Computed properties of TaNb3CN3 (Pmm2)

The starting structure is that of NbN (P-6m2), with 1/4 of the N replaced by C and 1/4 of the Nb replaced by Ta in one ordered arrangement.

VASP relaxed the cell in PBEsol, with PBE PAW potentials (C, N, Nb_sv, Ta_pv), a 520 eV cutoff, Gaussian smearing of 0.1 eV. A copy was also relaxed with the machine-learned potential SevenNet-0.

Computing times, on virtual CPUs of a shared server
Method | k-points | One run
PBEsol (VASP) | 12×12×4 | 3 min on 2 CPUs
SevenNet-0 | n/a | under 1 s on 1 CPU
One run is the wall time to compute the 8-atom cell from scratch, at fixed geometry with those k-points, plus any analysis of its bands, orbitals and charges, which differs between methods.

The density of states is a broadened average over interpolated bands, and can be 20% or more from the value at the Fermi level itself. The formation energy's elemental references include diamond-cubic C.

Orthorhombic, Pmm2 (No. 25), with a = 2.853 Å, b = 2.959 Å, c = 10.219 Å
C 1b (0, 1/2, 0.1684)
N 1a (0, 0, 0.4195), 1b (0, 1/2, 0.6678), 1a (0, 0, 0.9107)
Nb 1c (1/2, 0, 0.0837), 1d (1/2, 1/2, 0.3346), 1c (1/2, 0, 0.5839)
Ta 1d (1/2, 1/2, 0.8314)

Property | PBEsol | SevenNet-0
Formation energy (eV/atom) | −1.101 | −0.784
Bulk modulus (GPa) | 329 | 306
Density of states within 0.4 eV of E_F (states/eV per atom) | 0.34 | n/a
Shear modulus (GPa) | 207 | 144

At 0 K, PBEsol finds no imaginary vibration at the zone centre.